LaIrRh (Imma)

This crystal was derived from LaIrNi (Imma) by replacing Ni by Rh.

Method
The geometry is from r2SCAN (our DFT code, 500 eV cutoff) under symmetry constraints. Values from the hybrid HSE06 (our DFT code) follow a separate relaxation.

Computing times, on virtual CPUs of a shared AMD EPYC server
Method | k-points | One run
r2SCAN (our DFT code) | 9×9×9 | 76 s on 1 CPU
MS-B86bl (VASP) | 9×9×9 | not given
r2SCAN+rVV10 (our DFT code) | 9×9×9 | 61 s on 1 CPU
HSE06 (our DFT code) | 7×7×7 | 44 s on 6 CPUs
HSEsol (our DFT code) | 7×7×7 | 39 s on 6 CPUs
PBEsol+DMFT (w2dynamics) | 8×8×8 | not given
One run is the wall time to compute the 6-atom cell from scratch, at fixed geometry with those k-points, plus any analysis of its bands, orbitals and charges, which differs between methods. DMFT's k-points and times are for primitive cells, which can have fewer atoms, and one run covers its bands and all the iterations of its loop.

The plasma energy is the unscreened one, from the bands' slopes on the Fermi surface, which was sampled on a fine grid of its own, and not on the k-mesh. It is not the plasmon's energy, which is shifted by transitions between bands. Among metals that have been measured, Drude fits to optical data mostly come within 10% of such values for simple and noble metals. They are up to about 40% lower for transition metals and their compounds, and lower still for strongly correlated ones. The mean over directions is a root mean square. Spin-orbit coupling can matter with Ir: in tests on metals with 5d elements, it lowered the plasma energy by 5% typically and 17% at most. The resistivity is only the part that phonons cause in a perfect, ordered crystal, by the Boltzmann equation with harmonic phonons and no thermal expansion. In tests, half of 74 compounds measured 1.1 to 2 times r2SCAN's value, or 1.2 to 2.1 times PBEsol's, in part from their defects. A quarter measured more, carbides often several times as much, and a few about a third less than was computed. Spin-orbit coupling is left out, and can matter with Ir: in tests with Ta, W, Re, Ir and Pt, leaving it out put the resistivity 4 to 36% low. The mean over directions is the inverse of the mean conductivity, and is near a polycrystal's value. HSE06 tends to make a metal's bands too wide and its moments too large, so a GGA is often nearer to measurement.

Properties
Property | r2SCAN | HSE06
Formation energy (eV/atom) | −0.762 | −0.811
Volume per atom (Å³) | 18.85 | 18.61
Resistivity from phonons at 300 K (mean over directions), in μΩ cm | 39.1 | n/a
Drude plasma energy (mean over directions), in eV | 3.13 | n/a

It has no band gap in r2SCAN, and the states at the Fermi level are mainly Ir d and Rh d. It has none in HSE06 or HSEsol either. Dynamical mean-field theory (PBEsol+DMFT in w2dynamics; U = 4.5 eV and J = 0.67 eV on Rh d; no 4f states) describes the paramagnet at 600 K. Such results depend on U and J. The paramagnet is a Fermi liquid. It has a mass enhancement of 1.1 and no large unscreened d moment.

Stability
At 0 K, r2SCAN finds no imaginary vibration in a supercell of 48 atoms.

Structure
The crystal is orthorhombic (Imma). Its primitive cell in extended XYZ format, in Å:
6
Lattice="-2.7175 2.7022 3.8514 2.7175 -2.7022 3.8514 2.7175 2.7022 -3.8514" pbc="T T T"
Rh 1.359 -1.351 1.926
Rh 1.359 1.351 -1.926
La 2.718 1.351 0.97
La 0 1.351 2.882
Ir 0 2.702 0
Ir 0 0 0